Na4Ag2ICl5 (C2/m)

This crystal was built from Na2AgCl3 (Immm) by replacing 16.7% of the Cl by I in an ordered pattern.

The geometry is from PBEsol (VASP, 450 eV cutoff) under symmetry constraints. Single-point runs followed with the hybrid HSE06 (VASP). Values from the machine-learned potential MACE-MPA-0 follow a separate relaxation.

Computing times, on virtual CPUs of a shared Intel Xeon server
Method | k-points | One run
PBEsol (VASP) | 5×5×4 | 4.8 min on 1 CPU
HSE06 (VASP) | 3×3×3 | 4.1 min on 12 CPUs
MACE-MPA-0 | n/a | under 1 s on 1 CPU
One run is the wall time to compute the 12-atom cell from scratch, at fixed geometry with those k-points, plus any analysis of its bands, orbitals and charges, which differs between methods.

Spin-orbit coupling is left out of the properties listed below, though the crystal holds I. The formation energy's elemental references include the I2 molecule.

The crystal is monoclinic (C2/m). Its primitive cell in POSCAR format:
Na4Ag2ICl5
1.0
-2.0546 -2.7672 -6.0175
2.0546 2.7672 -6.0175
4.1 -5.528 0
Na I Cl Ag
4 1 5 2
Direct
0.1941 0.1624 0.488
0.6624 0.6941 0.012
0.3059 0.3376 0.012
0.8376 0.8059 0.488
0.75 0.25 0.75
0.25 0.75 0.25
0.0863 0.5863 0.75
0.5887 0.0887 0.25
0.4137 0.9137 0.75
0.9113 0.4113 0.25
0.0152 0.9848 0.0014
0.4848 0.5152 0.4986

At 0 K, PBEsol finds no imaginary vibration at the zone centre. Its PBEsol energy of mixing from Na2AgCl3 and Na2AgI3 in the Immm structure is +16 meV/atom.

Property | PBEsol | HSE06 | MACE-MPA-0
Band gap (eV) | 2.00 | 3.49 | n/a
Formation energy (eV/atom) | −1.290 | n/a | −1.372
Volume per atom (Å³) | 22.77 | n/a | 24.64
Mean static permittivity | 10.6 | n/a | n/a
Bulk modulus (GPa) | 32 | n/a | 24

In PBEsol the gap is nearly direct in this ordered cell; the valence edge is mainly Ag d and Cl p; the conduction edge is mainly Ag s and Cl s.